Relaxed structures: Ge2Bi2S2Te3

In Ge2Bi2S2Te3, a fraction x of the Bi atoms was replaced by Sb. Every composition used one cell of 18 atoms with 4 of these sites, and the atoms and the lattice relaxed.

Ge2Bi2S2Te3 (Cm), relaxed in rev-vdW-DF2 (VASP):
{"group": "Cm", "cell": {"a": 7.193, "b": 4.151, "c": 17.424, "beta": 97.94}, "sites": [["Bi", "2a", 0.099, 0, 0.2961], ["Bi", "2a", 0.1811, 0.5, 0.0442], ["Ge", "2a", 0.011, 0.5, 0.5344], ["Ge", "2a", 0.4177, 0.5, 0.7513], ["S", "2a", 0.1028, 0.5, 0.8078], ["S", "2a", 0.4885, 0.5, 0.9671], ["Te", "2a", 0.206, 0, 0.6198], ["Te", "2a", 0.3029, 0.5, 0.4066], ["Te", "2a", 0.3911, 0, 0.1726]]}

Ge4BiSb3S4Te6 (Cm), relaxed in rev-vdW-DF2 (VASP):
{"group": "Cm", "cell": {"a": 34.579, "b": 4.096, "c": 7.097, "beta": 93.86}, "sites": [["Bi", "2a", 0.1426, 0, 0.0459], ["Ge", "2a", 0.2658, 0, 0.7548], ["Ge", "2a", 0.2671, 0.5, 0.2566], ["Ge", "2a", 0.3761, 0, 0.4588], ["Ge", "2a", 0.3761, 0.5, 0.958], ["S", "2a", 0.4053, 0.5, 0.3009], ["S", "2a", 0.4054, 0, 0.8022], ["S", "2a", 0.4856, 0, 0.4974], ["S", "2a", 0.4871, 0.5, 0.9938], ["Sb", "2a", 0.0203, 0, 0.3389], ["Sb", "2a", 0.0264, 0.5, 0.8443], ["Sb", "2a", 0.1501, 0.5, 0.5527], ["Te", "2a", 0.0838, 0.5, 0.2033], ["Te", "2a", 0.0858, 0, 0.6856], ["Te", "2a", 0.201, 0.5, 0.9012], ["Te", "2a", 0.2018, 0, 0.3987], ["Te", "2a", 0.3098, 0.5, 0.6042], ["Te", "2a", 0.3099, 0, 0.1027]]}

Ge2Sb2S2Te3 (Cm), relaxed in rev-vdW-DF2 (VASP):
{"group": "Cm", "cell": {"a": 7.076, "b": 4.081, "c": 17.381, "beta": 97.85}, "sites": [["Ge", "2a", 0.0815, 0, 0.248], ["Ge", "2a", 0.4891, 0, 0.4686], ["S", "2a", 0.0098, 0, 0.0261], ["S", "2a", 0.3955, 0, 0.1889], ["Sb", "2a", 0.3188, 0, 0.9513], ["Sb", "2a", 0.4031, 0.5, 0.708], ["Te", "2a", 0.1093, 0.5, 0.8278], ["Te", "2a", 0.1994, 0, 0.5999], ["Te", "2a", 0.2934, 0.5, 0.3813]]}
